Relaxed structures: Ba3Hf2SnO9

In Ba3Hf2SnO9, one O atom in 18 (next to 2 Hf) was replaced by N or F. All runs used one cell of 30 atoms, in which the atoms and the lattice relaxed.

N substituting for O (next to 2 Hf) in Ba3Hf2SnO9 (P-3m1), 1 in 18, spin-polarized, relaxed in PBEsol (Quantum ESPRESSO):
{"group": "C2/m", "cell": {"a": 10.198, "b": 5.864, "c": 14.426, "beta": 90.39}, "sites": [["Ba", "2a", 0, 0, 0], ["Ba", "2c", 0, 0, 0.5], ["Ba", "4i", 0.1643, 0.5, 0.6682], ["Ba", "4i", 0.1683, 0.5, 0.1661], ["Hf", "4i", 0.166, 0.5, 0.9166], ["Hf", "4i", 0.1705, 0.5, 0.414], ["N", "2d", 0, 0.5, 0.5], ["O", "2b", 0, 0.5, 0], ["O", "4e", 0.25, 0.25, 0], ["O", "4f", 0.25, 0.25, 0.5], ["O", "4i", 0.1599, 0, 0.6663], ["O", "4i", 0.1673, 0, 0.1651], ["O", "8j", 0.0823, 0.2496, 0.8337], ["O", "8j", 0.0887, 0.2498, 0.3308], ["Sn", "4i", 0.0028, 0, 0.2489]]}
